Computed properties of CsHg2TlSe4 (I222)

This crystal was built from CsHg2InTe4 (I222) by replacing In by Tl, then replacing Te by Se.

VASP relaxed the cell in r2SCAN, with PBE PAW potentials (Se, Cs_sv, Hg, Tl_d), a 450 eV cutoff, Gaussian smearing of 0.02 eV. That geometry also served for the hybrid HSE06 (VASP).

Computing times, on virtual CPUs of a shared Intel Xeon server
Method | k-points | One run
r2SCAN (VASP) | 4×4×4 | 4.1 min on 1 CPU
mTASK (VASP) | 4×4×4 | 3.2 min on 1 CPU
LAK (VASP) | 4×4×4 | 3.7 min on 2 CPUs
CAM-B3LYP (VASP) | 2×2×2 | 3 min on 2 CPUs
HSE06 (VASP) | 2×2×2 | 3 min on 2 CPUs
One run is the wall time to compute the 8-atom cell from scratch, at fixed geometry with those k-points, plus any analysis of its bands, orbitals and charges, which differs between methods.

Spin-orbit coupling is left out of the properties listed below, though the crystal holds Hg and Tl. Optical values are for the mean permittivity over polarisations, from direct transitions, broadened by 0.1 eV or more, and lack excitons, local fields and phonons. They have a k-mesh of their own (6×6×6), which can leave them a few per cent off. For HSE06 they come from the transitions of r2SCAN, all moved by the difference between the direct gaps, which can jump by a few tenths of an eV where that gap changes its k-point or its bands. The onset of absorption is not the band gap. In tests on known crystals, it was typically 23% too low in PBEsol and 8% too low in r2SCAN, but 9% too high with the hybrid HSE06.

The crystal is orthorhombic (I222). Its primitive cell in JSON:
{"lattice_angstrom": [[-3.4931, 4.2947, 4.7128], [3.4931, -4.2947, 4.7128], [3.4931, 4.2947, -4.7128]], "species": ["Tl", "Se", "Se", "Se", "Se", "Cs", "Hg", "Hg"], "fractional": [[0.5, 0.5, 0.0], [0.5094, 0.5526, 0.3987], [0.1539, 0.1107, 0.6013], [0.4906, 0.8893, 0.0432], [0.8461, 0.4474, 0.9568], [0.0, 0.0, 0.0], [0.6741, 0.1741, 0.5], [0.3259, 0.8259, 0.5]]}

Property | r2SCAN | HSE06
Band gap (eV) | 1.57 | 2.11
Formation energy (eV/atom) | −0.547 | n/a
Volume per atom (Å³) | 35.35 | n/a
Onset of strong absorption (10 per μm), in eV | 2.22 | 2.76

In r2SCAN the valence edge is mainly Se p. CAM-B3LYP typically makes a semiconductor's gap 2.5 eV too wide. The hybrid CAM-B3LYP in the program VASP disagrees on the band gap, giving 4.60 eV. PBEsol+D3(BJ) in the program GPAW disagrees on the volume per atom, giving 30.55 Å³.

At 0 K, PBEsol in the program VASP finds no imaginary vibration at the zone centre, though the machine-learned potential PET-MAD-S 1.6+D3(BJ) finds a vibration that is very soft or unstable.